Computed properties of La4Ru4SiGe3 (I4mm)

This crystal was built from LaRuGe (P4/nmm) by replacing 25% of the Ge by Si in an ordered pattern.

The DFT code relaxed the cell in r2SCAN, with the DFT code's soft PAW datasets, plane waves to 500 eV, Gaussian smearing of 0.1 eV. A copy was also relaxed with the hybrid HISS, PBEsol and the machine-learned potential PET-OMAD-S.

Computing times, on virtual CPUs of a shared AMD EPYC server
Method | k-points | One run
r2SCAN | 6×6×6 | 1.7 min on 1 CPU
PBEsol | 6×6×6 | 76 s on 1 CPU
HISS | 6×6×6 | 71 s on 12 CPUs
PET-OMAD-S | n/a | under 1 s on 1 CPU
One run is the wall time to compute the 12-atom cell from scratch, at fixed geometry with those k-points, plus any analysis of its bands, orbitals and charges, which differs between methods.

HISS tends to make a metal's bands too wide and its moments too large, so a GGA is often nearer to measurement. HISS is a doubly range-separated hybrid on PBE, with exact exchange only at middle range. The density of states is a broadened average over interpolated bands, and can be 20% or more from the value at the Fermi level itself.

Tetragonal, I4mm (No. 107), with a = 6.103 Å, c = 14.215 Å
Si 2a (0, 0, 0.1692)
Ge 2a (0, 0, 0.6584), 4b (0, 1/2, 0.3396)
Ru 8c (0.248, 0.248, 0.2487)
La 2a (0, 0, 0.9037), 2a (0, 0, 0.4046), 4b (0, 1/2, 0.0951)

At 0 K, r2SCAN finds no imaginary vibration at the zone centre.

Property | r2SCAN | HISS | PBEsol | PET-OMAD-S
Formation energy (eV/atom) | −0.771 | n/a | −0.719 | −0.760
Volume per atom (Å³) | 22.06 | 21.99 | 21.25 | 21.37
Bulk modulus (GPa) | n/a | n/a | 79 | 80
Density of states within 0.4 eV of E_F (states/eV per atom) | 0.67 | 0.56 | 0.71 | n/a
Shear modulus (GPa) | n/a | n/a | 39 | 30
Debye temperature from elasticity (K) | n/a | n/a | 267 | 238

It has no band gap in r2SCAN, and the states at the Fermi level are mainly La d and Ru d. It has none in HISS either.